Ti2Nb3WC4 (P3m1)

This crystal was modelled from Ti2Nb3CrC4 (P3m1; itself made from Ti3C2 by substitution) by replacing Cr by W.

Method
The geometry is from PBEsol (VASP, 520 eV cutoff) under symmetry constraints. Values from the machine-learned potential PET-OMat-S follow a separate relaxation.

Computing times, on virtual CPUs of a shared Intel Xeon server
Method | k-points | One run
PBEsol (VASP) | 13×13×2 | not given
r2SCAN (GPAW) | 13×13×2 | 2.6 min on 8 CPUs
TM (VASP) | 13×13×2 | not given
PET-OMat-S | n/a | under 1 s on 1 CPU
One run is the wall time to compute the 10-atom cell from scratch, at fixed geometry with those k-points, plus any analysis of its bands, orbitals and charges, which differs between methods.

A machine-learned potential finds that this structure, once disturbed, distorts and gains at least 133 meV per atom. The formation energy's elemental references include diamond-cubic C. The density of states is a broadened average over interpolated bands, and can be 20% or more from the value at the Fermi level itself.

Structure
The crystal is trigonal (P3m1). Its primitive cell in extended XYZ format, in Å:
10
Lattice="3.0751 0 0 -1.5376 2.6631 0 0 0 15.1943" pbc="T T T"
C 1.538 0.888 13.954
C 0 1.775 6.281
C 1.538 0.888 8.835
C 0 1.775 1.297
Ti 1.538 0.888 5.186
Ti 0 0 0.026
W 0 0 7.539
Nb 0 1.775 12.78
Nb 1.538 0.888 2.466
Nb 0 1.775 10.01

Properties
Formation energy (eV/atom): PBEsol gives −0.398, PET-OMat-S gives −0.373
Volume per atom (Å³): PBEsol gives 12.44, PET-OMat-S gives 12.99
Density of states at E_F (states/eV per atom): PBEsol gives 0.71

It has no band gap in PBEsol, and the states at the Fermi level are mainly Nb d and Ti d.

Stability
At 0 K, PET-OMat-S finds it unstable, with imaginary vibration at the zone centre (down to 60i cm⁻¹).